Magnetic moments of RbNiSO4 (P21)

The starting structure is that of KLiSO4 (P63), with Li replaced by Ni, and K replaced by Rb.

Method
VASP relaxed the atoms and the lattice in PBE+U, with PBE PAW potentials (O, S, Ni_pv, Rb_sv), a 520 eV cutoff, Gaussian smearing of 0.05 eV, U = 6.2 eV on Ni d and 5×5×3 k-points along the computed cell's own vectors. r2SCAN was run once at that geometry, with no U, from the same starting spins. The spins are collinear and spin–orbit coupling is left out, so no moment has an orbital part. An atom's moment is the part within a sphere round it, so the atoms' moments needn't add up to the cell's. In a test, such moments on V to Ni lay typically 0.2 to 0.4 μB from measured ordered moments. In a test, a search of spin orders like the one below ended with antiparallel spins for three in four known antiferromagnets, and with parallel ones for seven in eight ferromagnets.

Computing times, on virtual CPUs of a shared Intel Xeon server
Method | k-points | Work | Runs | Total CPU time
PBE+U (VASP) | 5×5×3 | 1 cell of 14 atoms, relaxed | 77 | 35 h
r2SCAN (VASP) | 5×5×3 | 1 cell of 14 atoms, fixed geometry | 1 | 39 min
A total includes any relaxation, mostly from another method's geometry, and further runs for band edges, spin states, other properties or references, whose cells and meshes can differ.

The PBE+U formation energy is against the pure elements, each relaxed by the same method but with no U on Ni. It includes the fitted corrections of Wang et al. (2021) that the Materials Project uses: −0.687 eV for each O and −2.541 eV for each Ni. In a test on known compounds, such values lay typically 0.05 eV per atom from measured enthalpies, and over 0.18 in one case of ten. It doesn't show whether the crystal is stable against other compounds.

Structure
The crystal is monoclinic (P21). Its 14-atom cell in fractional coordinates:
a, b, c = 5.474, 5.239, 10.107 Å; α, β, γ = 90°, 90°, 125.17°
O 0.7474 0.1188 0.7445
O 0.9607 0.315 0.2114
O 0.6202 0.3383 0.5642
O 0.5326 0.4073 0.7968
O 0.3792 0.6586 0.0642
O 0.0387 0.6819 0.7114
O 0.252 0.8781 0.2445
O 0.4668 0.5895 0.2968
S 0.7297 0.3824 0.7011
S 0.2697 0.6144 0.2011
Ni 0.6188 0.3382 0.2492
Ni 0.3806 0.6587 0.7492
Rb 0.988 0.0269 0.4739
Rb 0.0114 0.9699 0.9739

Spin moments in μB, in the same order of atoms:
PBE+U: 0.01 0.00 0.00 0.00 0.00 0.00 0.01 0.00 0.00 0.00 0.97 0.97 0.00 0.00
r2SCAN: 0.03 0.01 0.00 0.01 0.00 0.01 0.03 0.01 0.00 0.00 0.99 0.99 0.00 0.00

Results
Net spin moment of the 14-atom cell: PBE+U gives 2.00 μB, r2SCAN gives 2.00 μB
Formation energy: PBE+U gives −1.696 eV/atom
Volume: PBE+U gives 16.93 Å³ per atom

In PBE+U the state given has parallel spins, and a gap at the computed k-points. Its spins started with sizes of 1 μB on Ni. The crystal was first relaxed from a start with parallel spins, and two other patterns of signs were then tried at that geometry. The first state was taken further. The nearest other had antiparallel spins that cancel, and lay within 1 meV per atom of Ni of it, above or below. So small a difference leaves the true order open. While the symmetry was kept, the lowest of these states had partly filled d levels and no gap. So it was relaxed again with no symmetry, which lets the d orbitals fill otherwise. That lowered it by 192 meV per atom, and gave the structure and values here. The orders weren't compared again. Any distortions of under 0.02 Å were then averaged out. The crystal started in the space group P63 and ended in P21. That change may belong to this one state at 0 K, and need not be seen in a sample.